Relaxed structures: NbPd2

In NbPd2, every Pd atom was replaced by Cu, Zn or Ag. Each began in the structure of NbPd2, and the atoms and the lattice relaxed within its symmetry.

NbPd2 (Immm), relaxed in PBEsol (VASP):
{"group": "Immm", "cell": {"a": 2.805, "b": 3.906, "c": 8.344}, "sites": [["Nb", "2a", 0, 0, 0], ["Pd", "4i", 0, 0, 0.3337]]}

NbPd2 (Immm), relaxed in MS-PBEl (VASP):
{"group": "Immm", "cell": {"a": 2.82, "b": 3.914, "c": 8.395}, "sites": [["Nb", "2a", 0, 0, 0], ["Pd", "4i", 0, 0, 0.3338]]}

NbCu2 (Immm), relaxed in MS-PBEl (VASP):
{"group": "Immm", "cell": {"a": 2.637, "b": 3.937, "c": 7.897}, "sites": [["Cu", "4i", 0, 0, 0.3297], ["Nb", "2a", 0, 0, 0]]}

NbCu2 (Immm), relaxed in LDA (SIESTA):
{"group": "Immm", "cell": {"a": 2.588, "b": 3.86, "c": 7.817}, "sites": [["Cu", "4i", 0, 0, 0.3289], ["Nb", "2a", 0, 0, 0]]}

NbZn2 (I4/mmm), relaxed in PBEsol (VASP):
{"group": "I4/mmm", "cell": {"a": 2.847, "c": 11.005}, "sites": [["Nb", "2a", 0, 0, 0], ["Zn", "4e", 0, 0, 0.3248]]}

NbZn2 (I4/mmm), relaxed in MS-PBEl (VASP):
{"group": "I4/mmm", "cell": {"a": 2.866, "c": 11.043}, "sites": [["Nb", "2a", 0, 0, 0], ["Zn", "4e", 0, 0, 0.3247]]}

NbZn2 (I4/mmm), relaxed in LDA (SIESTA):
{"group": "I4/mmm", "cell": {"a": 2.799, "c": 10.782}, "sites": [["Nb", "2a", 0, 0, 0], ["Zn", "4e", 0, 0, 0.323]]}

NbAg2 (Immm), relaxed in PBEsol (VASP):
{"group": "Immm", "cell": {"a": 2.736, "b": 4.321, "c": 8.467}, "sites": [["Ag", "4i", 0, 0, 0.3336], ["Nb", "2a", 0, 0, 0]]}

NbAg2 (Immm), relaxed in MS-PBEl (VASP):
{"group": "Immm", "cell": {"a": 2.758, "b": 4.35, "c": 8.515}, "sites": [["Ag", "4i", 0, 0, 0.3337], ["Nb", "2a", 0, 0, 0]]}

NbAg2 (Immm), relaxed in LDA (SIESTA):
{"group": "Immm", "cell": {"a": 2.72, "b": 4.269, "c": 8.394}, "sites": [["Ag", "4i", 0, 0, 0.333], ["Nb", "2a", 0, 0, 0]]}

NbAg2 (Immm), held on the lattice of NbPd2, relaxed in PBEsol (VASP):
{"group": "Immm", "cell": {"a": 2.805, "b": 3.905, "c": 8.345}, "sites": [["Ag", "4i", 0, 0, 0.3316], ["Nb", "2a", 0, 0, 0]]}

NbAg2 (Immm), held on the lattice of NbPd2, relaxed in r2SCAN (VASP):
{"group": "Immm", "cell": {"a": 2.833, "b": 3.927, "c": 8.42}, "sites": [["Ag", "4i", 0, 0, 0.3313], ["Nb", "2a", 0, 0, 0]]}

NbAg2 (Immm), held on the lattice of NbPd2, relaxed in MS-PBEl (VASP):
{"group": "Immm", "cell": {"a": 2.82, "b": 3.914, "c": 8.395}, "sites": [["Ag", "4i", 0, 0, 0.3315], ["Nb", "2a", 0, 0, 0]]}

NbAg2 (Immm), held on the lattice of NbPd2, relaxed in LDA (SIESTA):
{"group": "Immm", "cell": {"a": 2.785, "b": 3.886, "c": 8.286}, "sites": [["Ag", "4i", 0, 0, 0.3315], ["Nb", "2a", 0, 0, 0]]}
